Relaxed structures: Ta3GaC

In Ta3GaC, one Ta atom in 18 (15-fold site) was replaced by Mo or Hf. All runs used one cell of 30 atoms, in which the atoms and the lattice relaxed.

Ta3GaC (Cmcm), relaxed in PBEsol:
{"group": "Cmcm", "cell": {"a": 3.214, "b": 10.735, "c": 8.342}, "sites": [["C", "4a", 0, 0, 0], ["Ga", "4c", 0, 0.2564, 0.75], ["Ta", "4c", 0, 0.0487, 0.25], ["Ta", "8f", 0, 0.3675, 0.0494]]}

Mo substituting for Ta (15-fold site) in Ta3GaC (Cmcm), 1 in 18, relaxed in r2SCAN:
30
Lattice="4.846 5.3706 -0.0002 -4.846 5.3706 -0.0002 0 -0.0003 8.3613" pbc="T T T"
C -1.612 5.365 0.001
C 1.615 5.379 0.005
C -0.003 10.736 0.001
Mo -3.231 3.939 0.405
Ta -0.005 3.938 0.419
Ta 3.236 3.938 0.419
Ta 0.007 0.518 2.083
Ga -1.634 2.628 2.073
Ga 1.615 2.611 2.088
Ta -1.622 5.889 2.082
Ta 1.615 5.89 2.093
Ga 0.019 7.999 2.073
Ta -3.231 3.937 3.777
Ta -0.004 3.936 3.758
Ta 3.235 3.936 3.758
C -0.002 0.003 4.188
C -1.613 5.373 4.188
C 1.615 5.371 4.182
Ta -3.231 6.804 4.596
Ta -0.003 6.811 4.603
Ta 3.233 6.811 4.603
Ga 0.014 2.761 6.274
Ta -1.618 4.826 6.279
Ta 1.615 4.862 6.273
Ga -1.63 8.132 6.274
Ga 1.615 8.126 6.282
Ta 0.003 10.196 6.279
Ta -3.231 6.781 7.947
Ta -0.004 6.809 7.935
Ta 3.235 6.809 7.935

Mo substituting for Ta (15-fold site) in Ta3GaC (Cmcm), 1 in 18, relaxed in PBEsol:
30
Lattice="4.816 5.3452 0.0006 -4.816 5.3452 0.0006 0 0.0008 8.3419" pbc="T T T"
C -1.605 5.34 0.002
C 1.605 5.346 0.005
C -0.001 10.685 0.003
Mo -3.211 3.944 0.394
Ta -0.008 3.923 0.41
Ta 3.218 3.923 0.41
Ta 0.006 0.516 2.079
Ga -1.632 2.622 2.068
Ga 1.605 2.61 2.085
Ta 1.605 5.845 2.089
Ta -1.611 5.861 2.08
Ga 0.027 7.967 2.068
Ta -3.211 3.932 3.775
Ta -0.006 3.923 3.758
Ta 3.217 3.923 3.758
C -0.003 0.005 4.177
C 1.605 5.342 4.175
C -1.603 5.35 4.178
Ta -3.211 6.768 4.582
Ta 0.001 6.769 4.583
Ta 3.21 6.769 4.583
Ga 0.007 2.74 6.26
Ta -1.608 4.815 6.264
Ta 1.605 4.835 6.26
Ga -1.613 8.085 6.26
Ga 1.605 8.084 6.272
Ta 0.003 10.16 6.265
Ta -3.211 6.749 7.936
Ta -0.001 6.767 7.929
Ta 3.212 6.767 7.929

Hf substituting for Ta (15-fold site) in Ta3GaC (Cmcm), 1 in 18, relaxed in r2SCAN:
30
Lattice="4.8687 5.4082 -0.0045 -4.8687 5.4082 -0.0045 0 -0.0072 8.3677" pbc="T T T"
C -1.599 5.426 -0.005
C 4.845 5.426 -0.005
Hf -3.246 3.953 0.433
Ta 0.004 3.978 0.432
Ta 3.242 3.978 0.432
Ta -0.004 0.543 2.099
Ga -1.613 2.612 2.103
Ga 1.623 2.622 2.088
Ta 1.623 5.947 2.088
Ta -1.619 5.951 2.095
Ga -0.01 8.02 2.098
Ta -3.246 3.963 3.767
Ta -0.001 3.961 3.755
Ta 3.247 3.961 3.755
C -4.867 5.404 4.179
C -1.625 5.404 4.179
C 1.623 5.403 4.176
Ta -3.246 6.849 4.607
Ta 0 6.839 4.602
Ta 3.246 6.839 4.602
Ga 1.623 8.183 6.248
Ga -0.009 2.778 6.277
Ta -1.62 4.881 6.266
Ta 1.623 4.854 6.264
Ga -1.614 8.186 6.272
Ta -0.003 10.29 6.261
Ta -3.246 6.838 7.928
Ta 0.003 6.829 7.923
Ta 3.242 6.829 7.923
C 1.623 5.4 8.357

Hf substituting for Ta (15-fold site) in Ta3GaC (Cmcm), 1 in 18, relaxed in PBEsol:
30
Lattice="4.8319 5.3874 -0.006 -4.8319 5.3874 -0.006 0 -0.0095 8.3545" pbc="T T T"
C -1.59 5.404 -0.006
C 4.811 5.404 -0.006
Hf -3.221 3.941 0.422
Ta 0.003 3.97 0.421
Ta 3.218 3.97 0.421
Ta -0.004 0.529 2.094
Ga -1.601 2.607 2.099
Ga 1.611 2.618 2.084
Ta -1.607 5.916 2.088
Ta 1.611 5.91 2.082
Ga -0.01 7.994 2.093
Ta -3.221 3.958 3.772
Ta -0.001 3.953 3.759
Ta 3.223 3.953 3.759
C -4.83 5.383 4.17
C -1.613 5.383 4.17
C 1.611 5.379 4.168
Ta -3.221 6.813 4.588
Ta 0 6.802 4.581
Ta 3.221 6.802 4.581
Ga 1.611 8.144 6.236
Ta -0.004 10.261 6.25
Ga -0.011 2.759 6.266
Ta 1.611 4.842 6.254
Ta -1.606 4.874 6.256
Ga -1.6 8.147 6.26
Ta -3.221 6.802 7.921
Ta 0.004 6.793 7.919
Ta 3.217 6.793 7.919
C 1.611 5.376 8.342
